Crystal record: RuNi2AgAl4 (P4/mmm)

The starting structure is that of RuNiAl2 (Fm-3m), with 1/2 of the Ru replaced by Ag in one ordered arrangement.

Method
We optimised the atoms and lattice with plane-wave LDA in VASP, keeping the symmetry. For comparison we relaxed it with the machine-learned potential PET-OMat-S.

Computing times, on virtual CPUs of a shared server
Method | k-points | One run
LDA (VASP) | 9×9×6 | 1.8 min on 1 CPU
revTPSS (VASP) | 9×9×6 | 6.8 min on 2 CPUs
PET-OMat-S | n/a | under 1 s on 1 CPU
One run is the wall time to compute the 8-atom cell from scratch, at fixed geometry with those k-points, plus any analysis of its bands, orbitals and charges, which differs between methods.

The density of states is a broadened average over interpolated bands, and can be 20% or more from the value at the Fermi level itself. The properties listed below are for a state with no moment on Ni.

Structure
The crystal is tetragonal, P4/mmm (No. 123), with a = 4.142 Å, c = 5.965 Å. Its sites are Al 4i (0, 1/2, 0.261); Ni 1a (0, 0, 0), 1d (1/2, 1/2, 1/2); Ru 1b (0, 0, 1/2); Ag 1c (1/2, 1/2, 0).

Stability
At 0 K, PET-OMat-S finds no imaginary vibration in a supercell of 64 atoms.

Properties
Property | LDA | PET-OMat-S
Formation energy (eV/atom) | −0.513 | −0.473
Volume per atom (Å³) | 12.79 | 13.47
Bulk modulus (GPa) | n/a | 150
Density of states at E_F (states/eV per atom) | 0.46 | n/a

It has no band gap in LDA, and the states at the Fermi level are mainly Ni d and Ru d.